Crystal record: BaCaGe2O6 (P4/mmm)

This crystal was modelled from BaCaSn2O6 (P4/mmm; itself made from BaSnO3 by substitution) by replacing Sn by Ge.

How was it computed?
Structure relaxed by PBEsol in the program VASP. Relaxed separately: the machine-learned potential MACE-MPA-0.

Computing times, on virtual CPUs of a shared server
Method | k-points | One run
PBEsol (VASP) | 8×8×4 | 2.7 min on 1 CPU
MACE-MPA-0 | n/a | under 1 s on 1 CPU
One run is the wall time to compute the 10-atom cell from scratch, at fixed geometry with those k-points, plus any analysis of its bands, orbitals and charges, which differs between methods.

Where are the atoms?
The crystal is tetragonal (P4/mmm). Its primitive cell in fractional coordinates:
a, b, c = 3.839, 3.839, 7.644 Å; α, β, γ = 90°, 90°, 90°
O 0 0 0.5
O 0 0.5 0.7332
O 0.5 0 0.7332
O 0 0 0
O 0 0.5 0.2668
O 0.5 0 0.2668
Ca 0.5 0.5 0.5
Ge 0 0 0.7414
Ge 0 0 0.2586
Ba 0.5 0.5 0

What is known of its stability?
At 0 K, MACE-MPA-0 finds it unstable, with imaginary vibration in a supercell of 40 atoms (down to 103i cm⁻¹).

What does the calculation predict?
Method | Band gap (eV) | Formation energy (eV/atom) | Volume per atom (Å³) | Bulk modulus (GPa)
PBEsol | 0.03 | −2.272 | 11.27 | n/a
MACE-MPA-0 | n/a | −2.261 | 11.73 | 159